Relaxed structures from a DFT study of Ru on Y's site in YOF (R-3m)

They can include metastable forms and reference structures, such as a clean host or a free molecule. Learned potentials proposed many of the starting structures, and made any amorphous part.

A periodic cell (F44O44RuY43, charge -3), relaxed in r2SCAN:
132
Lattice="-1.8981 -1.0959 12.5995 -11.3886 2.1917 -6.2998 3.7962 -10.9587 -6.2998" pbc="T T T"
O -7.543 -8.754 -10.424
O -5.466 -7.556 -8.645
O -7.58 -4.358 -8.606
Y -3.835 -8.778 -8.019
Y -5.712 -5.533 -8.02
F -1.888 -9.884 -6.968
F -9.466 -3.282 -6.958
F -3.736 -6.549 -6.904
F -7.578 -6.38 -6.888
F -0.01 -8.758 -5.604
F -3.761 -8.727 -5.571
F -9.536 -5.475 -5.568
F -5.632 -5.471 -5.561
F -1.862 -5.472 -5.569
F -7.561 -2.209 -5.617
F -9.45 1.073 -5.629
F -7.589 -8.771 -5.419
Y -5.716 -9.854 -4.601
Y -1.916 -9.86 -4.556
Y -7.59 -6.611 -4.597
Y -5.682 -3.308 -4.557
Y -7.583 -0.021 -4.569
Y 1.898 -9.934 -4.502
Y -3.773 -6.573 -4.536
Y 0.027 -6.594 -4.53
Y -9.492 -3.286 -4.549
O -5.661 -7.66 -3.979
O -1.877 -7.663 -3.972
O 1.912 -7.647 -4.008
O -7.586 -4.394 -4.011
O -3.769 -4.378 -3.977
O -9.444 -1.12 -4.027
O -5.661 -1.12 -4.013
O -5.69 -9.868 -2.284
O -1.913 -9.865 -2.283
O 1.782 -9.725 -2.283
O -7.596 -6.59 -2.287
O -3.781 -6.58 -2.255
O 0.01 -6.573 -2.253
O -9.487 -3.304 -2.285
O -5.693 -3.306 -2.288
O -1.885 -3.295 -2.269
O -11.312 -0.188 -2.297
O -7.543 -0.028 -2.316
O -3.788 -0.011 -2.283
Y -9.497 -7.672 -1.705
Y -5.693 -7.682 -1.726
Y -1.873 -7.696 -1.711
Y 1.941 -7.677 -1.708
Y -7.598 -4.399 -1.744
Y -3.788 -4.39 -1.71
Y 0.014 -4.391 -1.702
Y -9.461 -1.078 -1.726
Y -5.685 -1.107 -1.731
Y -1.888 -1.101 -1.721
F -7.58 -8.769 -0.685
F -3.8 -8.779 -0.669
F -9.494 -5.474 -0.693
F -5.711 -5.495 -0.69
F -1.895 -5.489 -0.666
F -7.581 -2.209 -0.69
F -3.808 -2.217 -0.692
F 0.008 -2.2 -0.683
F -0.041 -8.76 -0.629
F -9.302 0.992 -0.601
F -1.938 -1.129 0.625
F -0.015 -10.959 0.72
F -9.489 -7.651 0.671
F -5.684 -7.676 0.696
F -1.923 -7.687 0.711
F -7.6 -4.376 0.662
F -3.831 -4.42 0.67
F 0.008 -4.414 0.692
F -9.498 -1.146 0.714
F -5.72 -1.123 0.668
Y -9.495 -5.492 1.736
Y -5.707 -5.486 1.749
Y -11.383 -2.201 1.742
Y -7.588 -2.199 1.731
Y -7.579 -8.773 1.801
Y -3.807 -8.787 1.763
Y -0.007 -8.775 1.753
Y -1.913 -5.509 1.752
Y -3.757 -2.177 1.783
Y -0.049 -2.177 1.79
O -1.945 -3.387 2.237
O -3.897 -0.004 2.244
O -5.654 -9.912 2.272
O -1.906 -9.876 2.316
O 1.87 -9.855 2.327
O -3.815 -6.595 2.309
O -0.009 -6.584 2.312
O -7.606 -6.539 2.268
O -9.486 -3.291 2.295
O -5.713 -3.309 2.283
O -11.381 -0.036 2.326
O -7.603 -0.01 2.287
Ru -0.92 -0.545 3.938
O -3.79 -8.775 4.033
O -0.017 -8.767 4.037
O -5.697 -5.496 4.021
O -1.911 -5.503 4.019
O -3.889 -2.262 4.02
O -11.376 -2.207 4.034
O -7.591 -2.199 4.007
Y -1.898 -3.222 4.527
Y -3.73 -0.054 4.531
Y -1.903 -9.871 4.594
Y -3.802 -6.58 4.584
Y -0.015 -6.558 4.577
Y -9.479 -3.302 4.565
Y -5.713 -3.32 4.571
Y -11.376 -0.009 4.594
Y -7.577 -0.004 4.559
F -0.004 -10.97 5.614
F -1.902 -7.675 5.64
F -7.592 -4.39 5.638
F -3.801 -4.407 5.645
F -9.462 -1.109 5.608
F -5.701 -1.117 5.631
F -0.001 -4.431 5.656
F -1.959 -1.142 5.733
F -0.004 -6.584 6.995
F -5.679 -3.308 6.999
F -1.889 -3.314 7.018
F -7.564 -0.016 6.979
Y -3.769 -4.388 8.047
Y -5.677 -1.103 8.034
Y -1.862 -1.085 8.05
O -1.882 -5.49 8.627
O -3.784 -2.2 8.605
O -1.885 -1.099 10.33

A periodic cell (F44O44RuY43, charge -2, atomic moments summing to 1 μB), relaxed in r2SCAN:
132
Lattice="-1.8981 -1.0959 12.5995 -11.3886 2.1917 -6.2998 3.7962 -10.9587 -6.2998" pbc="T T T"
O -7.526 -8.738 -10.448
O -5.473 -7.553 -8.653
O -7.593 -4.359 -8.606
Y -3.834 -8.772 -8.022
Y -5.712 -5.528 -8.02
F -1.889 -9.881 -6.968
F -9.475 -3.289 -6.961
F -3.743 -6.552 -6.911
F -7.588 -6.391 -6.901
F -0.001 -8.771 -5.602
F -3.761 -8.735 -5.572
F -9.538 -5.469 -5.571
F -5.642 -5.467 -5.566
F -1.865 -5.472 -5.575
F -7.579 -2.2 -5.609
F -9.452 1.074 -5.63
F -7.583 -8.763 -5.416
Y -1.909 -9.864 -4.558
Y -5.716 -9.846 -4.595
Y -7.587 -6.604 -4.589
Y -5.685 -3.3 -4.557
Y -7.579 -0.013 -4.57
Y 1.903 -9.906 -4.541
Y -3.771 -6.569 -4.539
Y 0.019 -6.59 -4.535
Y -9.494 -3.281 -4.545
O -5.655 -7.652 -3.98
O -1.877 -7.671 -3.975
O 1.908 -7.668 -4.004
O -7.591 -4.383 -4.007
O -3.775 -4.376 -3.978
O -9.471 -1.098 -4.016
O -5.667 -1.114 -4.01
O -5.689 -9.863 -2.286
O -1.909 -9.871 -2.278
O 1.795 -9.791 -2.292
O -7.591 -6.578 -2.285
O -3.778 -6.574 -2.259
O 0.014 -6.577 -2.26
O -9.489 -3.288 -2.282
O -5.693 -3.299 -2.286
O -1.886 -3.292 -2.27
O -11.369 -0.138 -2.299
O -7.555 -0.026 -2.315
O -3.788 -0.007 -2.283
Y -9.485 -7.668 -1.712
Y -5.694 -7.675 -1.727
Y -1.879 -7.685 -1.712
Y 1.939 -7.683 -1.709
Y -7.596 -4.389 -1.739
Y -3.79 -4.384 -1.714
Y 0.011 -4.391 -1.708
Y -9.469 -1.067 -1.722
Y -5.686 -1.102 -1.733
Y -1.891 -1.099 -1.725
F -7.577 -8.763 -0.684
F -3.794 -8.775 -0.675
F -0.025 -8.773 -0.652
F -9.493 -5.466 -0.692
F -5.701 -5.484 -0.686
F -1.892 -5.485 -0.666
F -7.587 -2.191 -0.688
F -3.802 -2.209 -0.683
F 0.004 -2.195 -0.678
F -9.322 1 -0.615
F -0.013 -10.963 0.707
F -5.675 -7.666 0.695
F -1.908 -7.68 0.704
F -9.491 -7.641 0.67
F -7.594 -4.366 0.668
F -3.815 -4.404 0.682
F 0.001 -4.395 0.696
F -9.499 -1.139 0.713
F -5.708 -1.115 0.679
F -1.93 -1.119 0.653
Y -9.492 -5.482 1.735
Y -5.703 -5.484 1.748
Y -1.909 -5.498 1.749
Y -11.384 -2.2 1.747
Y -7.593 -2.195 1.734
Y -7.55 -8.752 1.784
Y -3.798 -8.783 1.753
Y -0.006 -8.768 1.753
Y -3.786 -2.191 1.761
Y -0.026 -2.18 1.755
O -5.647 -9.905 2.269
O -1.9 -9.873 2.311
O 1.868 -9.848 2.323
O -3.803 -6.587 2.308
O -0.012 -6.574 2.316
O -7.602 -6.528 2.268
O -9.489 -3.286 2.299
O -5.704 -3.3 2.294
O -1.939 -3.35 2.272
O -11.384 -0.036 2.321
O -7.598 -0.006 2.29
O -3.862 -0.015 2.278
O -3.787 -8.774 4.026
O -0.013 -8.764 4.034
O -5.694 -5.489 4.021
O -1.913 -5.494 4.027
O -11.382 -2.204 4.034
O -7.592 -2.197 4.008
O -3.856 -2.24 4.034
Ru -0.799 -0.47 3.964
Y -1.904 -9.87 4.587
Y -3.81 -6.591 4.583
Y -0.006 -6.564 4.58
Y -9.483 -3.296 4.57
Y -5.72 -3.316 4.577
Y -1.925 -3.283 4.557
Y -11.376 0.001 4.587
Y -7.594 -0.004 4.563
Y -3.8 -0.04 4.559
F -0.001 -10.966 5.618
F -1.901 -7.678 5.638
F -7.597 -4.384 5.636
F -3.802 -4.404 5.639
F -0.008 -4.41 5.641
F -9.467 -1.105 5.608
F -5.701 -1.113 5.625
F -1.911 -1.111 5.718
F -0.005 -6.582 6.997
F -5.679 -3.302 6.996
F -1.899 -3.308 7.007
F -7.562 -0.014 6.977
Y -5.681 -1.105 8.041
Y -1.861 -1.08 8.05
Y -3.779 -4.387 8.054
O -1.887 -5.488 8.622
O -3.785 -2.198 8.606
O -1.888 -1.096 10.33

A periodic cell (F44O44RuY43, atomic moments summing to 2.9 μB), relaxed in r2SCAN:
132
Lattice="-1.8981 -1.0959 12.5995 -11.3886 2.1917 -6.2998 3.7962 -10.9587 -6.2998" pbc="T T T"
O -7.544 -8.798 -10.272
O -5.709 -7.667 -8.582
O -7.577 -4.359 -8.628
Ru -6.992 -9.118 -8.468
Y -3.719 -8.786 -8.029
Y -5.735 -5.449 -8.003
F -1.88 -9.872 -6.99
F -3.808 -6.606 -7.014
F -9.473 -3.295 -6.978
F -7.578 -6.407 -6.926
F -3.799 -8.793 -5.637
F 0.009 -8.781 -5.603
F -9.523 -5.479 -5.585
F -5.631 -5.469 -5.595
F -1.903 -5.486 -5.622
F -7.588 -2.191 -5.602
F -9.498 1.092 -5.606
F -7.578 -8.775 -5.514
Y -5.712 -9.854 -4.552
Y -1.9 -9.881 -4.553
Y -7.586 -6.616 -4.609
Y -3.777 -6.577 -4.561
Y 0.009 -6.584 -4.564
Y -9.471 -3.333 -4.572
Y -5.679 -3.301 -4.556
Y -7.584 -0.012 -4.559
Y 1.85 -9.84 -4.521
O -5.658 -7.666 -4.004
O -1.892 -7.686 -4.016
O 1.92 -7.637 -4.049
O -7.572 -4.404 -4.013
O -3.773 -4.385 -3.991
O -9.493 -1.127 -3.999
O -5.69 -1.102 -4.002
O 1.744 -9.779 -2.365
O -5.689 -9.866 -2.29
O -1.891 -9.876 -2.289
O -7.576 -6.602 -2.294
O -3.768 -6.58 -2.285
O 0.011 -6.595 -2.294
O -9.468 -3.323 -2.291
O -5.674 -3.303 -2.282
O -1.874 -3.292 -2.282
O -11.401 0.004 -2.289
O -7.574 -0.015 -2.277
O -3.781 -0.013 -2.291
Y -5.668 -7.671 -1.751
Y -9.485 -7.682 -1.744
Y -1.873 -7.691 -1.734
Y 1.925 -7.721 -1.731
Y -7.569 -4.425 -1.743
Y -3.769 -4.395 -1.728
Y 0.015 -4.418 -1.748
Y -9.437 -1.168 -1.734
Y -5.665 -1.117 -1.733
Y -1.875 -1.094 -1.746
F -7.567 -8.777 -0.68
F -3.786 -8.777 -0.68
F -9.478 -5.511 -0.681
F -5.676 -5.493 -0.682
F -1.882 -5.487 -0.673
F -7.588 -2.218 -0.699
F -3.764 -2.193 -0.674
F 0.02 -2.215 -0.684
F -9.516 1.102 -0.683
F -0.026 -8.758 -0.642
F -0.026 -10.94 0.712
F -9.472 -7.736 0.71
F -5.677 -7.674 0.68
F -1.911 -7.667 0.706
F -7.583 -4.403 0.681
F -3.785 -4.393 0.699
F 0.011 -4.403 0.682
F -9.474 -1.084 0.659
F -5.708 -1.116 0.666
F -1.833 -1.085 0.711
Y -3.768 -8.771 1.735
Y 0.003 -8.773 1.738
Y -7.52 -8.734 1.659
Y -9.482 -5.478 1.722
Y -5.689 -5.475 1.748
Y 0.007 -2.281 1.66
Y -11.384 -2.201 1.727
Y -7.592 -2.192 1.734
Y -3.796 -2.202 1.731
Y -1.902 -5.494 1.752
O -5.681 -9.853 2.299
O -1.898 -9.868 2.306
O 1.889 -9.863 2.301
O -7.575 -6.603 2.298
O -3.803 -6.582 2.307
O -0.007 -6.57 2.307
O -9.484 -3.28 2.272
O -5.703 -3.295 2.285
O -1.87 -3.296 2.3
O -11.379 -0.029 2.295
O -7.594 -0.006 2.294
O -3.82 -0.041 2.257
O -3.778 -8.776 4.015
O 0.003 -8.767 4.018
O -5.704 -5.477 4.022
O -1.911 -5.48 4.027
O -11.384 -2.208 4.005
O -7.595 -2.196 4.009
O -3.815 -2.221 3.979
Y -11.377 -0.015 4.547
Y -1.873 -9.874 4.572
Y -3.804 -6.575 4.576
Y -0.005 -6.581 4.569
Y -9.492 -3.29 4.559
Y -5.702 -3.284 4.567
Y -1.948 -3.272 4.597
Y -7.578 -0.006 4.566
Y -3.747 -0.004 4.575
F 0.007 -10.966 5.606
F -1.897 -7.682 5.619
F -7.604 -4.387 5.622
F -3.802 -4.378 5.623
F 0.021 -4.356 5.573
F -9.492 -1.097 5.625
F -5.697 -1.113 5.623
F -2.034 -1.191 5.67
F 0.009 -6.552 6.958
F -5.695 -3.3 6.994
F -1.879 -3.344 7.001
F -7.594 -0.005 6.996
Y -3.783 -4.386 8.045
Y -5.678 -1.102 8.032
Y -1.87 -1.084 7.99
O -1.891 -5.502 8.592
O -3.78 -2.197 8.587
O -1.876 -1.105 10.31

A periodic cell (F44O44RuY43, charge +2, atomic moments summing to 0.9 μB), relaxed in r2SCAN:
132
Lattice="-1.8981 -1.0959 12.5995 -11.3886 2.1917 -6.2998 3.7962 -10.9587 -6.2998" pbc="T T T"
O -7.604 -8.76 -10.294
O -7.587 -4.327 -8.641
O -5.979 -7.889 -8.512
Ru -7.611 -8.756 -8.309
Y -3.732 -8.848 -7.989
Y -5.724 -5.413 -7.995
F -3.916 -6.66 -7.14
F -1.888 -9.891 -6.995
F -9.457 -3.257 -6.996
F -7.578 -6.296 -6.931
F -7.577 -8.776 -6.107
F -1.947 -5.537 -5.671
F 0.018 -8.794 -5.637
F -3.698 -8.714 -5.592
F -5.599 -5.455 -5.605
F -9.558 -5.431 -5.606
F -7.624 -2.146 -5.58
F -9.506 1.114 -5.612
Y 1.887 -9.849 -4.7
Y -5.67 -9.864 -4.633
Y -7.567 -6.559 -4.632
Y -3.781 -6.583 -4.568
Y 0.01 -6.59 -4.559
Y -5.671 -3.29 -4.562
Y -7.579 -0.007 -4.565
Y -1.876 -9.863 -4.544
Y -9.479 -3.279 -4.535
O -5.717 -7.696 -4.076
O -1.848 -7.676 -3.988
O -7.582 -4.391 -4.035
O -3.768 -4.387 -3.994
O -5.667 -1.103 -4.02
O 1.907 -7.764 -3.95
O -9.556 -1.058 -3.938
O -5.685 -9.855 -2.321
O -1.904 -9.89 -2.282
O -7.561 -6.576 -2.316
O -3.785 -6.599 -2.325
O 0.033 -6.558 -2.273
O -9.44 -3.286 -2.268
O -5.676 -3.3 -2.294
O -1.875 -3.282 -2.307
O -7.524 -0.046 -2.336
O -3.763 -0.001 -2.305
O -11.337 0.353 -2.205
O 2.232 -10.045 -2.118
Y -9.452 -7.668 -1.799
Y -5.677 -7.676 -1.774
Y 0 -4.374 -1.76
Y -1.875 -1.1 -1.786
Y -1.875 -7.678 -1.738
Y 1.941 -7.561 -1.683
Y -7.562 -4.409 -1.742
Y -3.771 -4.393 -1.738
Y -9.387 -1.105 -1.681
Y -5.636 -1.12 -1.744
F 0.143 -8.847 -0.843
F -7.584 -8.774 -0.702
F -3.782 -8.759 -0.679
F -9.484 -5.506 -0.698
F -5.647 -5.482 -0.675
F -1.898 -5.486 -0.691
F -7.539 -2.181 -0.655
F -3.764 -2.202 -0.691
F 0.018 -2.179 -0.685
F -9.207 0.947 -0.613
F -0.04 -10.905 0.696
F -9.47 -7.699 0.666
F -5.708 -7.685 0.666
F -1.813 -7.697 0.654
F -7.592 -4.447 0.698
F -3.739 -4.358 0.735
F 0.012 -4.375 0.67
F -9.503 -1.172 0.693
F -5.603 -1.072 0.733
F -1.874 -1.089 0.671
Y -7.556 -8.761 1.639
Y 0.013 -2.22 1.645
Y -3.791 -8.777 1.734
Y 0.02 -8.766 1.722
Y -9.472 -5.482 1.727
Y -5.678 -5.492 1.737
Y -1.878 -5.484 1.749
Y -11.384 -2.193 1.714
Y -7.583 -2.195 1.733
Y -3.785 -2.199 1.736
O 1.966 -9.88 2.214
O -11.374 0.052 2.22
O -1.904 -9.855 2.282
O -3.782 -6.597 2.272
O 0.007 -6.551 2.317
O -9.48 -3.292 2.28
O -5.7 -3.308 2.265
O -7.583 0.006 2.261
O -5.748 -9.824 2.356
O -7.58 -6.664 2.353
O -1.808 -3.254 2.364
O -3.685 0.052 2.378
O -3.778 -8.794 4.018
O 0.036 -8.779 3.964
O -5.701 -5.48 4.014
O -1.922 -5.494 4.02
O -11.398 -2.16 3.956
O -7.591 -2.177 4.003
O -3.849 -2.231 3.964
Y -1.876 -9.861 4.535
Y -9.495 -3.243 4.544
Y -11.38 0.024 4.503
Y -3.801 -6.607 4.554
Y 0.018 -6.578 4.56
Y -5.722 -3.305 4.553
Y -1.972 -3.312 4.609
Y -3.86 -0.084 4.619
Y -7.615 0.013 4.552
F 0.008 -4.276 5.467
F 0.027 -10.955 5.606
F -1.858 -7.69 5.612
F -7.638 -4.385 5.604
F -3.791 -4.383 5.603
F -9.515 -1.079 5.601
F -5.694 -1.104 5.619
F -2.131 -1.248 5.657
F 0.027 -6.568 6.98
F -1.865 -3.366 6.989
F -5.7 -3.313 6.959
F -7.632 0.008 7
Y -3.792 -4.397 8.019
Y -5.688 -1.099 8.026
Y -1.891 -1.1 7.958
O -3.777 -2.198 8.539
O -1.906 -5.518 8.568
O -1.89 -1.092 10.269

A periodic cell (F44O44RuY43, charge +1), relaxed in r2SCAN:
132
Lattice="-1.8981 -1.0959 12.5995 -11.3886 2.1917 -6.2998 3.7962 -10.9587 -6.2998" pbc="T T T"
O -7.584 -8.773 -10.319
O -7.587 -4.355 -8.632
O -5.943 -7.826 -8.54
Ru -7.586 -8.771 -8.279
Y -3.77 -8.826 -8
Y -5.728 -5.454 -8.004
F -3.887 -6.64 -7.102
F -1.901 -9.884 -6.995
F -9.456 -3.289 -6.995
F -7.586 -6.358 -6.929
F -7.581 -8.774 -5.875
F -1.941 -5.519 -5.657
F 0.011 -8.79 -5.629
F -3.727 -8.724 -5.595
F -9.553 -5.453 -5.602
F -5.618 -5.465 -5.602
F -7.618 -2.16 -5.585
F -9.482 1.098 -5.619
Y -5.693 -9.856 -4.625
Y -1.882 -9.866 -4.55
Y 1.905 -9.865 -4.627
Y -7.577 -6.59 -4.623
Y -3.785 -6.581 -4.562
Y 0.009 -6.591 -4.558
Y -5.68 -3.296 -4.562
Y -7.582 -0.007 -4.564
Y -9.481 -3.288 -4.545
O -5.703 -7.687 -4.046
O -1.863 -7.675 -3.993
O 1.901 -7.728 -3.977
O -7.585 -4.398 -4.029
O -3.773 -4.383 -3.994
O -9.542 -1.071 -3.955
O -5.673 -1.104 -4.018
O -5.687 -9.858 -2.31
O -1.893 -9.884 -2.286
O -7.571 -6.582 -2.304
O -3.785 -6.592 -2.311
O 0.029 -6.576 -2.275
O -9.454 -3.285 -2.275
O -5.685 -3.299 -2.293
O -1.876 -3.284 -2.299
O -7.545 -0.034 -2.328
O -3.771 -0.004 -2.3
O 2.161 -10.008 -2.243
O -11.377 0.291 -2.233
Y -9.466 -7.673 -1.772
Y -5.682 -7.677 -1.758
Y -1.874 -1.096 -1.772
Y -1.877 -7.681 -1.735
Y 1.943 -7.637 -1.704
Y -7.574 -4.407 -1.745
Y -3.777 -4.39 -1.736
Y 0.005 -4.39 -1.748
Y -9.425 -1.088 -1.699
Y -5.654 -1.115 -1.744
F 0.097 -8.828 -0.799
F -7.588 -8.777 -0.689
F -3.782 -8.764 -0.68
F -9.488 -5.498 -0.695
F -5.659 -5.481 -0.675
F -1.897 -5.485 -0.688
F -7.563 -2.179 -0.666
F -3.775 -2.203 -0.692
F 0.017 -2.182 -0.681
F -9.274 0.979 -0.63
F -0.032 -10.91 0.702
F -9.475 -7.685 0.677
F -5.7 -7.683 0.675
F -1.837 -7.691 0.667
F -7.593 -4.43 0.694
F -3.753 -4.366 0.723
F 0.015 -4.383 0.672
F -9.505 -1.157 0.694
F -5.632 -1.086 0.714
F -1.884 -1.096 0.676
Y -7.578 -8.771 1.675
Y -3.795 -8.775 1.741
Y 0.01 -8.768 1.733
Y -9.477 -5.485 1.729
Y -5.684 -5.492 1.741
Y -11.384 -2.195 1.726
Y -7.587 -2.194 1.732
Y -3.787 -2.196 1.734
Y 0.011 -2.201 1.677
Y -1.883 -5.479 1.75
O -1.908 -9.859 2.292
O 1.936 -9.871 2.251
O -5.736 -9.834 2.345
O -7.579 -6.641 2.336
O -3.784 -6.591 2.281
O 0.002 -6.556 2.314
O -9.481 -3.296 2.287
O -5.697 -3.304 2.273
O -1.827 -3.266 2.345
O -11.376 0.023 2.252
O -7.588 0.003 2.265
O -3.729 0.031 2.344
O -3.789 -8.786 4.023
O 0.019 -8.774 3.984
O -5.701 -5.483 4.019
O -1.915 -5.483 4.021
O -11.394 -2.18 3.978
O -7.587 -2.186 4.005
O -3.828 -2.22 3.971
Y -11.379 0.013 4.526
Y -1.885 -9.865 4.552
Y -3.799 -6.593 4.561
Y 0.011 -6.574 4.562
Y -9.492 -3.267 4.551
Y -5.71 -3.3 4.557
Y -1.942 -3.282 4.599
Y -3.802 -0.055 4.596
Y -7.601 0.009 4.551
F 0.009 -4.3 5.498
F 0.025 -10.962 5.613
F -1.873 -7.681 5.618
F -7.632 -4.396 5.606
F -3.786 -4.373 5.608
F -9.498 -1.094 5.6
F -5.678 -1.099 5.615
F -2.087 -1.212 5.661
F 0.021 -6.56 6.976
F -1.864 -3.353 6.992
F -5.701 -3.309 6.965
F -7.623 0.004 6.998
Y -3.789 -4.391 8.026
Y -5.684 -1.097 8.026
Y -1.873 -1.088 7.97
O -1.903 -5.513 8.578
O -3.777 -2.195 8.551
O -1.885 -1.094 10.281

A periodic cell (F22O22RuY21, charge +3, net moment 2 μB), relaxed in HSE06:
66
Lattice="7.5924 -6.5752 0 -7.5924 -2.1917 6.2998 -1.8981 -7.6711 -6.2998" pbc="T T T"
F -0.059 -8.775 -5.577
Y 3.733 -13.124 -4.725
Y -1.891 -9.897 -4.663
Y 1.864 -9.874 -4.501
O 2.021 -14.165 -3.881
O 3.798 -11.118 -3.915
O -1.927 -7.63 -3.934
O 1.791 -7.622 -3.926
O -0.078 -10.899 -3.841
O 5.699 -9.75 -2.377
O -0.007 -13.205 -2.258
O 2.003 -9.871 -2.307
O -1.889 -9.406 -2.119
O -0.369 -6.82 -2.102
Ru -1.895 -7.667 -2.01
O -3.409 -6.797 -2.049
Y -3.947 -11.02 -1.661
Y 3.893 -10.86 -1.69
Y -5.754 -7.782 -1.678
Y 1.99 -7.742 -1.668
Y -0.023 -4.271 -1.695
Y 0.171 -11.023 -1.644
F 2.078 -12.129 -0.857
F -1.924 -11.839 -0.872
F 1.733 -5.56 -0.902
F -5.742 -12.037 -0.662
F -7.583 -8.809 -0.672
F 3.831 -8.771 -0.675
F -0.016 -2.186 -0.7
F -4.087 -8.985 -0.57
F 0.333 -8.981 -0.555
F -1.853 -5.118 -0.591
F -1.868 -7.669 0.054
F -1.895 -14.194 0.603
F 0.037 -11.237 0.691
F -5.781 -7.607 0.699
F 5.736 -7.648 0.678
F 3.667 -4.394 0.677
F 0.137 -4.316 0.726
F -3.837 -11.111 0.822
F 2.044 -7.538 0.757
F -3.824 -4.335 0.776
Y -7.569 -8.745 1.612
Y -1.895 -12.07 1.737
Y -3.834 -8.798 1.718
Y 0.017 -8.739 1.69
Y -1.912 -5.429 1.729
Y 3.808 -8.746 1.764
Y -5.678 -5.494 1.768
Y 1.889 -5.463 1.82
O -1.879 -9.79 2.175
O -3.75 -6.63 2.231
O -0.058 -6.559 2.237
O 1.855 -9.848 2.252
O -7.615 -6.727 2.426
O -1.796 -3.232 2.393
O -3.793 -8.801 3.991
O -0.011 -8.718 3.991
O -5.695 -5.457 3.976
O -1.971 -5.481 4.006
O -3.87 -2.23 3.956
Y -1.884 -9.794 4.479
Y -3.841 -6.605 4.506
Y -0.059 -6.545 4.506
Y -5.74 -3.284 4.505
F -1.951 -7.638 5.614

A periodic cell (F22O22RuY21, charge +2, net moment 1 μB), relaxed in HSE06:
66
Lattice="7.5924 -6.5752 0 -7.5924 -2.1917 6.2998 -1.8981 -7.6711 -6.2998" pbc="T T T"
F -0.044 -8.786 -5.578
Y 3.76 -13.143 -4.689
Y -1.889 -9.876 -4.607
Y 1.879 -9.874 -4.519
O -1.935 -7.633 -3.979
O 1.832 -7.627 -3.958
O 2.009 -14.167 -3.885
O 3.795 -11.108 -3.92
O -0.049 -10.921 -3.876
O 5.691 -9.767 -2.366
O -0.01 -13.193 -2.26
O 1.981 -9.861 -2.321
O -1.852 -9.473 -2.206
O -0.3 -6.821 -2.191
O -3.444 -6.783 -2.06
Ru -1.918 -7.656 -2.012
Y 5.7 -7.617 -1.802
Y -3.901 -10.988 -1.69
Y 0.113 -10.975 -1.667
Y 3.871 -10.873 -1.693
Y -5.75 -7.766 -1.672
Y 1.942 -7.72 -1.694
Y -0.029 -4.313 -1.692
F 1.768 -5.536 -0.865
F 2.041 -12.104 -0.848
F -1.927 -11.884 -0.849
F -5.716 -12.026 -0.677
F -7.581 -8.808 -0.662
F 3.804 -8.777 -0.684
F -0.019 -2.198 -0.696
F -4.083 -8.981 -0.574
F -1.864 -5.132 -0.595
F 0.341 -8.973 -0.539
F -1.873 -7.672 0.148
F -1.888 -14.183 0.617
F 0.022 -11.21 0.692
F 5.706 -7.665 0.671
F -5.776 -7.598 0.704
F 3.688 -4.39 0.672
F 0.12 -4.329 0.737
F -3.813 -11.105 0.809
F 2.036 -7.54 0.758
F -3.838 -4.343 0.769
Y -1.893 -12.071 1.743
Y -7.583 -8.759 1.677
Y -3.814 -8.786 1.707
Y 0.003 -8.734 1.692
Y -1.907 -5.447 1.715
Y 3.799 -8.749 1.759
Y -5.691 -5.492 1.77
Y 1.896 -5.461 1.813
O -1.879 -9.801 2.2
O -3.756 -6.619 2.242
O 1.848 -9.847 2.262
O -0.05 -6.565 2.251
O -7.608 -6.693 2.417
O -1.823 -3.25 2.368
O -3.794 -8.79 3.994
O -0.016 -8.725 4.002
O -5.695 -5.461 3.984
O -1.954 -5.479 4.002
O -3.866 -2.222 3.954
Y -3.829 -6.595 4.514
Y -0.048 -6.547 4.52
Y -5.739 -3.285 4.519
F -1.938 -7.641 5.63

A periodic cell (F22O22RuY21, charge +1), relaxed in HSE06:
66
Lattice="7.5924 -6.5752 0 -7.5924 -2.1917 6.2998 -1.8981 -7.6711 -6.2998" pbc="T T T"
F -0.008 -8.802 -5.608
Y 3.801 -13.165 -4.613
Y -1.881 -9.87 -4.596
Y 1.901 -9.876 -4.537
O 3.801 -11.069 -3.958
O -1.892 -7.662 -4.024
O 1.861 -7.635 -3.976
O 1.98 -14.194 -3.929
O -0.03 -10.93 -3.905
O 5.699 -9.801 -2.359
O 0.01 -13.181 -2.27
O 1.975 -9.87 -2.327
O -1.886 -9.547 -2.234
O -0.257 -6.763 -2.224
O -3.503 -6.748 -2.209
Ru -1.883 -7.681 -2.007
Y 5.704 -7.639 -1.786
Y -3.851 -10.966 -1.72
Y 0.089 -10.959 -1.692
Y 3.871 -10.94 -1.72
Y -5.685 -7.737 -1.701
Y 1.932 -7.719 -1.716
Y -0.025 -4.357 -1.702
F 2.011 -12.086 -0.825
F -1.909 -11.928 -0.817
F 1.81 -5.534 -0.838
F -5.681 -12.029 -0.695
F -7.556 -8.802 -0.675
F 3.807 -8.798 -0.695
F -0.013 -2.209 -0.7
F -4.044 -8.953 -0.588
F 0.283 -8.94 -0.575
F -1.869 -5.178 -0.601
F -1.889 -7.662 0.344
F -1.867 -14.196 0.631
F 0.025 -11.159 0.694
F 5.703 -7.677 0.673
F -5.746 -7.598 0.699
F 2.013 -7.575 0.734
F 0.117 -4.354 0.725
F 3.707 -4.382 0.672
F -3.79 -11.076 0.784
F -3.836 -4.367 0.757
Y -1.885 -12.072 1.741
Y -7.579 -8.77 1.693
Y -3.781 -8.771 1.699
Y 3.803 -8.764 1.743
Y -0.002 -8.74 1.69
Y -1.894 -5.484 1.706
Y -5.687 -5.495 1.772
Y 1.911 -5.469 1.796
O -1.871 -9.825 2.226
O 1.86 -9.851 2.266
O -3.761 -6.61 2.269
O -0.02 -6.575 2.265
O -1.829 -3.273 2.335
O -7.59 -6.67 2.391
O -3.834 -2.219 3.948
O -3.782 -8.792 3.996
O -0.006 -8.741 4.004
O -5.687 -5.469 3.995
O -1.92 -5.484 3.998
Y -3.802 -6.593 4.531
Y -0.019 -6.559 4.529
Y -5.715 -3.285 4.523
F -1.914 -7.652 5.639
